Computed properties of K2TaBiSe6 (R3)

This crystal was built from Na2TaBiO6 (R3) by replacing O by Se, then replacing Na by K.

VASP relaxed the cell in PBEsol, with PBE PAW potentials (K_sv, Se, Ta_pv, Bi_d), a 520 eV cutoff, Gaussian smearing of 0.1 eV. A copy was also relaxed with the machine-learned potential PET-OMat-S and r2SCAN (GPAW).

Computing times, on virtual CPUs of a shared AMD EPYC server
Method | k-points | One run
PBEsol (VASP) | 5×5×5 | not given
v2-sregTM (VASP) | 5×5×5 | not given
r2SCAN (GPAW) | 5×5×5 | 3.1 min on 8 CPUs
HSE06 (VASP) | 6×6×6 | not given
PET-OMat-S | n/a | under 1 s on 1 CPU
One run is the wall time to compute the 10-atom cell from scratch, at fixed geometry with those k-points, plus any analysis of its bands, orbitals and charges, which differs between methods. HSE06 (VASP) takes its exact exchange from every second k-point along each axis.

A machine-learned potential finds that this structure, once disturbed, distorts and gains at least 150 meV per atom. The density of states is a broadened average over interpolated bands, and can be 20% or more from the value at the Fermi level itself.

Trigonal, R3 (No. 146, hexagonal axes), with a = 7.442 Å, c = 17.980 Å
Se 9b (0.0048, 0.4423, 0.0195), 9b (0.4057, 0.2586, 0.1890)
K 3a (0, 0, 0.0178), 3a (0, 0, 0.5115)
Ta 3a (0, 0, 0.7387)
Bi 3a (0, 0, 0.2335)

At 0 K, PET-OMat-S finds it unstable, with imaginary vibration at the zone centre (down to 42i cm⁻¹).

Formation energy (eV/atom): PBEsol gives −0.551, PET-OMat-S gives −0.574, r2SCAN gives −0.691
Volume per atom (Å³): PBEsol gives 28.75, PET-OMat-S gives 30.93, r2SCAN gives 29.85
Density of states at E_F (states/eV per atom): PBEsol gives 0.60, r2SCAN gives 0.67

It has no band gap in PBEsol, and the states at the Fermi level are mainly Se p.